Relaxed structures: SnS

In SnS, every S atom was replaced by Se or Te. Each began in the structure of SnS, and the atoms and the lattice relaxed within its symmetry.

SnS (P3m1), relaxed in r2SCAN+rVV10 (VASP):
{"group": "P3m1", "cell": {"a": 3.753, "c": 4.536}, "sites": [["S", "1b", "1/3", "2/3", 0.3247], ["Sn", "1a", 0, 0, 0.0011]]}

SnS (P3m1), relaxed in rev-vdW-DF2 (Quantum ESPRESSO) (doubtful: it relaxed to a cell whose proportions differ from the given one's by over 8%):
{"group": "P3m1", "cell": {"a": 3.841, "c": 4.257}, "sites": [["S", "1b", "1/3", "2/3", 0.3382], ["Sn", "1a", 0, 0, 0.9876]]}

SnS (P3m1), relaxed in LDA (GPAW) (doubtful: it relaxed to a cell whose proportions differ from the given one's by over 8%):
{"group": "P3m1", "cell": {"a": 3.696, "c": 4.097}, "sites": [["S", "1b", "1/3", "2/3", 0.3481], ["Sn", "1a", 0, 0, 0.9777]]}

SnS (P3m1), relaxed in optB88-vdW (SIESTA) (doubtful: it relaxed to a cell whose proportions differ from the given one's by over 8%):
{"group": "P3m1", "cell": {"a": 3.924, "c": 4.123}, "sites": [["S", "1b", "1/3", "2/3", 0.3488], ["Sn", "1a", 0, 0, 0.977]]}

SnSe (P3m1), relaxed in r2SCAN+rVV10 (VASP):
{"group": "P3m1", "cell": {"a": 3.925, "c": 4.559}, "sites": [["Se", "1b", "1/3", "2/3", 0.3335], ["Sn", "1a", 0, 0, 0.9923]]}

SnSe (P3m1), relaxed in rev-vdW-DF2 (Quantum ESPRESSO):
{"group": "P3m1", "cell": {"a": 3.995, "c": 4.313}, "sites": [["Se", "1b", "1/3", "2/3", 0.3462], ["Sn", "1a", 0, 0, 0.9796]]}

SnSe (P3m1), relaxed in LDA (GPAW):
{"group": "P3m1", "cell": {"a": 3.852, "c": 4.152}, "sites": [["Se", "1b", "1/3", "2/3", 0.3578], ["Sn", "1a", 0, 0, 0.968]]}

SnSe (P3m1), relaxed in optB88-vdW (SIESTA) (doubtful: it relaxed to a cell whose proportions differ from the given one's by over 8%):
{"group": "P3m1", "cell": {"a": 4.092, "c": 4.244}, "sites": [["Se", "1b", "1/3", "2/3", 0.3525], ["Sn", "1a", 0, 0, 0.9733]]}

SnTe (P3m1), relaxed in rev-vdW-DF2 (Quantum ESPRESSO) (doubtful: two programs disagree under rev-vdW-DF2):
{"group": "P3m1", "cell": {"a": 4.24, "c": 4.541}, "sites": [["Sn", "1a", 0, 0, 0.973], ["Te", "1b", "1/3", "2/3", 0.3528]]}

SnTe (P3m1), relaxed in LDA (GPAW):
{"group": "P3m1", "cell": {"a": 4.082, "c": 4.288}, "sites": [["Sn", "1a", 0, 0, 0.955], ["Te", "1b", "1/3", "2/3", 0.3708]]}

SnTe (P3m1), relaxed in optB88-vdW (SIESTA):
{"group": "P3m1", "cell": {"a": 4.307, "c": 4.531}, "sites": [["Sn", "1a", 0, 0, 0.9705], ["Te", "1b", "1/3", "2/3", 0.3553]]}

SnSe (P3m1), held on the lattice of SnS, relaxed in r2SCAN+rVV10 (VASP):
{"group": "P3m1", "cell": {"a": 3.753, "c": 4.534}, "sites": [["Se", "1b", "1/3", "2/3", 0.3417], ["Sn", "1a", 0, 0, 0.9841]]}

SnSe (P3m1), held on the lattice of SnS, relaxed in rev-vdW-DF2 (Quantum ESPRESSO) (doubtful: it relaxed to a cell whose proportions differ from the given one's by over 8%):
{"group": "P3m1", "cell": {"a": 3.843, "c": 4.273}, "sites": [["Se", "1b", "1/3", "2/3", 0.3565], ["Sn", "1a", 0, 0, 0.9693]]}

SnSe (P3m1), held on the lattice of SnS, relaxed in LDA (GPAW) (doubtful: it relaxed to a cell whose proportions differ from the given one's by over 8%):
{"group": "P3m1", "cell": {"a": 3.698, "c": 4.102}, "sites": [["Se", "1b", "1/3", "2/3", 0.3706], ["Sn", "1a", 0, 0, 0.9552]]}

SnSe (P3m1), held on the lattice of SnS, relaxed in optB88-vdW (SIESTA) (doubtful: it relaxed to a cell whose proportions differ from the given one's by over 8%):
{"group": "P3m1", "cell": {"a": 3.928, "c": 4.131}, "sites": [["Se", "1b", "1/3", "2/3", 0.3692], ["Sn", "1a", 0, 0, 0.9566]]}
